Relaxed structures: Ag2O

The outermost plane of O on both faces of a (111) film of Ag2O was replaced by S or Se. The film has 18 atoms in its cell. They relaxed, at the in-plane lattice that an earlier step gave it.

A (111) film of Ag2O, about 8 Å thick, relaxed in LDA (Quantum ESPRESSO):
18
Lattice="6.5613 0 0 -3.2806 5.6822 0 0 0 19.7062" pbc="T T F"
O 3.281 1.894 6.514
Ag 0 3.788 7.03
Ag 1.705 0.984 7.33
Ag 4.856 0.984 7.33
Ag 3.281 3.713 7.33
O 0 0 7.825
O 0 3.788 9.123
Ag 0 0 9.853
Ag 3.281 0 9.853
Ag -1.64 2.841 9.853
Ag 1.64 2.841 9.853
O 3.281 1.894 10.583
O 0 0 11.881
Ag 0 1.969 12.376
Ag -1.576 4.698 12.376
Ag 1.576 4.698 12.376
Ag 3.281 1.894 12.677
O 0 3.788 13.192

A (111) film of Ag2O, about 8 Å thick, with S for the outermost O, relaxed in LDA (Quantum ESPRESSO):
18
Lattice="6.5613 0 0 -3.2806 5.6822 0 0 0 19.6365" pbc="T T F"
S 3.281 1.894 5.842
Ag 0 3.788 6.97
Ag 1.688 0.974 7.173
Ag 4.873 0.974 7.173
Ag 3.281 3.733 7.173
O 0 0 7.827
O 0 3.788 9.085
Ag 0 0 9.818
Ag 3.281 0 9.818
Ag -1.64 2.841 9.818
Ag 1.64 2.841 9.818
O 3.281 1.894 10.552
O 0 0 11.809
Ag 0 1.949 12.463
Ag -1.593 4.708 12.463
Ag 1.593 4.708 12.463
Ag 3.281 1.894 12.667
S 0 3.788 13.795

A (111) film of Ag2O, about 8 Å thick, with Se for the outermost O, relaxed in LDA (Quantum ESPRESSO):
18
Lattice="6.5613 0 0 -3.2806 5.6822 0 0 0 19.6365" pbc="T T F"
Se 3.281 1.894 5.7
Ag 0 3.788 6.955
Ag 1.749 1.01 7.33
Ag 4.812 1.01 7.33
Ag 3.281 3.662 7.33
O 0 0 7.831
O 0 3.788 9.071
Ag 0 0 9.818
Ag 3.281 0 9.818
Ag -1.64 2.841 9.818
Ag 1.64 2.841 9.818
O 3.281 1.894 10.565
O 0 0 11.806
Ag 0 2.02 12.306
Ag -1.531 4.672 12.306
Ag 1.531 4.672 12.306
Ag 3.281 1.894 12.682
Se 0 3.788 13.936
